Relaxed structures: NiO

In NiO, one O atom in 32 was replaced by Si or Ge. All runs used one cell of 64 atoms, in which the atoms and the lattice relaxed.

Si substituting for O in NiO (R-3m), 1 in 32, spin-polarized, relaxed in PBEsol:
{"group": "R3m", "cell": {"a": 11.763, "c": 14.214}, "sites": [["Ni", "3a", 0, 0, 0.001], ["Ni", "3a", 0, 0, 0.499], ["Ni", "9b", 0.0013, 0.5007, 0.5], ["Ni", "9b", 0.0832, 0.1665, 0.6664], ["Ni", "9b", 0.0863, 0.1726, 0.1675], ["Ni", "9b", 0.1665, 0.0832, 0.8336], ["Ni", "9b", 0.1673, 0.3347, 0.3333], ["Ni", "9b", 0.1725, 0.0863, 0.3325], ["Ni", "18c", 0.0006, 0.2498, 0.4996], ["Ni", "18c", 0.0841, 0.4169, 0.6671], ["O", "3a", 0, 0, 0.75], ["O", "9b", 0.083, 0.166, 0.9171], ["O", "9b", 0.0834, 0.1669, 0.4157], ["O", "9b", 0.166, 0.083, 0.5829], ["O", "9b", 0.1667, 0.3333, 0.5833], ["O", "9b", 0.1667, 0.3333, 0.0833], ["O", "9b", 0.1669, 0.0834, 0.0843], ["O", "18c", 0, 0.2541, 0.25], ["O", "18c", 0.0837, 0.4171, 0.4167], ["Si", "3a", 0, 0, 0.25]]}

Si substituting for O in NiO (R-3m), 1 in 32, spin-polarized, relaxed in r2SCAN:
{"group": "R-3m", "cell": {"a": 11.878, "c": 14.38}, "sites": [["Ni", "6c", 0, 0, 0.248], ["Ni", "18h", 0.0015, 0.5008, 0.2502], ["Ni", "18h", 0.0831, 0.1662, 0.4163], ["Ni", "18h", 0.0874, 0.1748, 0.918], ["Ni", "36i", 0.0011, 0.2498, 0.2494], ["O", "3b", 0, 0, 0.5], ["O", "9d", 0, 0.5, 0.5], ["O", "9e", 0, 0.5, 0], ["O", "18f", 0, 0.2554, 0], ["O", "18g", 0, 0.2493, 0.5], ["O", "18h", 0.0829, 0.1657, 0.6675], ["O", "18h", 0.0835, 0.167, 0.1649], ["Si", "3a", 0, 0, 0]]}

Si substituting for O in NiO (R-3m), 1 in 32, spin-polarized, relaxed in HSE06:
{"group": "R3m", "cell": {"a": 11.93, "c": 14.392}, "sites": [["Ni", "3a", 0, 0, 0.0033], ["Ni", "3a", 0, 0, 0.4967], ["Ni", "9b", 0.0019, 0.501, 0.5004], ["Ni", "9b", 0.083, 0.1659, 0.6661], ["Ni", "9b", 0.0893, 0.1787, 0.1688], ["Ni", "9b", 0.1659, 0.083, 0.8339], ["Ni", "9b", 0.1676, 0.3353, 0.3329], ["Ni", "9b", 0.1787, 0.0894, 0.3312], ["Ni", "18c", 0.0019, 0.2499, 0.4991], ["Ni", "18c", 0.0853, 0.4168, 0.6675], ["O", "3a", 0, 0, 0.75], ["O", "9b", 0, 0.5, 0.75], ["O", "9b", 0.0827, 0.1653, 0.9179], ["O", "9b", 0.0832, 0.1664, 0.4134], ["O", "9b", 0.1653, 0.0826, 0.5821], ["O", "9b", 0.1664, 0.0832, 0.0866], ["O", "9b", "1/6", 0.3333, 0.5833], ["O", "18c", 0, 0.249, 0.75], ["O", "18c", 0.076, 0.4093, 0.9167], ["Si", "3a", 0, 0, 0.25]]}

Ge substituting for O in NiO (R-3m), 1 in 32, spin-polarized, relaxed in PBEsol:
{"group": "R3m", "cell": {"a": 11.796, "c": 14.213}, "sites": [["Ge", "3a", 0, 0, 0.2498], ["Ni", "3a", 0, 0, 0.002], ["Ni", "3a", 0, 0, 0.4981], ["Ni", "9b", 0.0015, 0.5007, 0.5002], ["Ni", "9b", 0.0831, 0.1663, 0.6664], ["Ni", "9b", 0.0889, 0.1779, 0.1666], ["Ni", "9b", 0.1663, 0.0831, 0.8336], ["Ni", "9b", 0.1674, 0.3348, 0.3332], ["Ni", "9b", 0.1776, 0.0888, 0.3335], ["Ni", "18c", 0.0014, 0.2499, 0.4996], ["Ni", "18c", 0.0848, 0.4167, 0.667], ["O", "3a", 0, 0, 0.75], ["O", "9b", 0, 0.5, 0.25], ["O", "9b", 0.0828, 0.1657, 0.9173], ["O", "9b", 0.0837, 0.1673, 0.4155], ["O", "9b", 0.1657, 0.0828, 0.5827], ["O", "9b", 0.1667, 0.3334, 0.0833], ["O", "9b", 0.1673, 0.0837, 0.0845], ["O", "18c", 0, 0.2559, 0.25], ["O", "18c", 0.0839, 0.4173, 0.4167]]}

Ge substituting for O in NiO (R-3m), 1 in 32, spin-polarized, relaxed in r2SCAN:
{"group": "R3m", "cell": {"a": 11.911, "c": 14.382}, "sites": [["Ge", "3a", 0, 0, 0.25], ["Ni", "3a", 0, 0, 0.0028], ["Ni", "3a", 0, 0, 0.4972], ["Ni", "9b", 0.0019, 0.5009, 0.5003], ["Ni", "9b", 0.083, 0.166, 0.6662], ["Ni", "9b", 0.0898, 0.1796, 0.1674], ["Ni", "9b", 0.166, 0.083, 0.8338], ["Ni", "9b", 0.1676, 0.3352, 0.333], ["Ni", "9b", 0.1797, 0.0898, 0.3326], ["Ni", "18c", 0.002, 0.25, 0.4994], ["Ni", "18c", 0.0853, 0.4167, 0.6673], ["O", "3a", 0, 0, 0.75], ["O", "9b", 0, 0.5, 0.75], ["O", "9b", 0.0827, 0.1654, 0.9176], ["O", "9b", 0.0837, 0.1675, 0.4148], ["O", "9b", 0.1654, 0.0827, 0.5824], ["O", "9b", 0.1667, 0.3333, 0.5833], ["O", "9b", 0.1674, 0.0837, 0.0852], ["O", "18c", 0.076, 0.4094, "11/12"], ["O", "18c", 0.0843, 0.4177, 0.4167]]}
